Orthorhombic NbNiAl from first principles

The starting structure is Materials Project mp-1220500.

Method
VASP relaxed the atoms and the lattice in PBE, with PBE PAW potentials (Al, Ni_pv, Nb_pv), a 520 eV cutoff, Gaussian smearing of 0.1 eV and 3×6×6 k-points along the computed cell's own vectors. The spins are collinear and spin–orbit coupling is left out, so no moment has an orbital part. An atom's moment is the part within a sphere round it, so the atoms' moments needn't add up to the cell's.

Computing times, on virtual CPUs of a shared server
Method | k-points | Work | Runs | Total CPU time
PBE (VASP) | 3×6×6 | 1 cell of 12 atoms, relaxed | 6 | 4.9 h
A total includes any relaxation, mostly from another method's geometry, and further runs for band edges, spin states, other properties or references, whose cells and meshes can differ.

The PBE formation energy is against the pure elements, each relaxed by the same method, and has no fitted corrections. In a test on known compounds, such values lay typically 0.05 eV per atom from measured enthalpies, and over 0.18 in one case of ten. It doesn't show whether the crystal is stable against other compounds.

Results
Net spin moment of the 12-atom cell: PBE gives 0.00 μB
Formation energy: PBE gives −0.432 eV/atom
Volume: PBE gives 14.29 Å³ per atom

In PBE the state given has no atom with a moment of 0.1 μB or more, and no gap or one of under 0.1 eV. Its spins started with sizes of 1.5 μB on Ni. The crystal was first relaxed from a start with parallel spins, and two other patterns of signs were then tried at that geometry. Both ended with much the same moments as the first. An order that wasn't tried may lie lower. The relaxation kept the symmetry of the atoms and their starting spins. Any distortions of under 0.02 Å were then averaged out.

Structure
The crystal is orthorhombic, Amm2 (No. 38), with a = 8.021 Å, b = 5.044 Å, c = 8.478 Å. These and the sites are of the conventional cell, and the computed one has 12 atoms.

Element | Site | Position | Spin moment in PBE (μB)
Al | 4c | 0.2384, 0, 0.9920 | 0.00
Al | 4e | 1/2, 0.2576, 0.0947 | 0.00
Ni | 2b | 1/2, 0, 0.8403 | 0.00
Ni | 4d | 0, 0.2405, 0.4122 | 0.00
Ni | 2a | 0, 0, 0.1688 | 0.00
Nb | 4c | 0.3009, 0, 0.3341 | 0.00
Nb | 4c | 0.1790, 0, 0.6625 | 0.00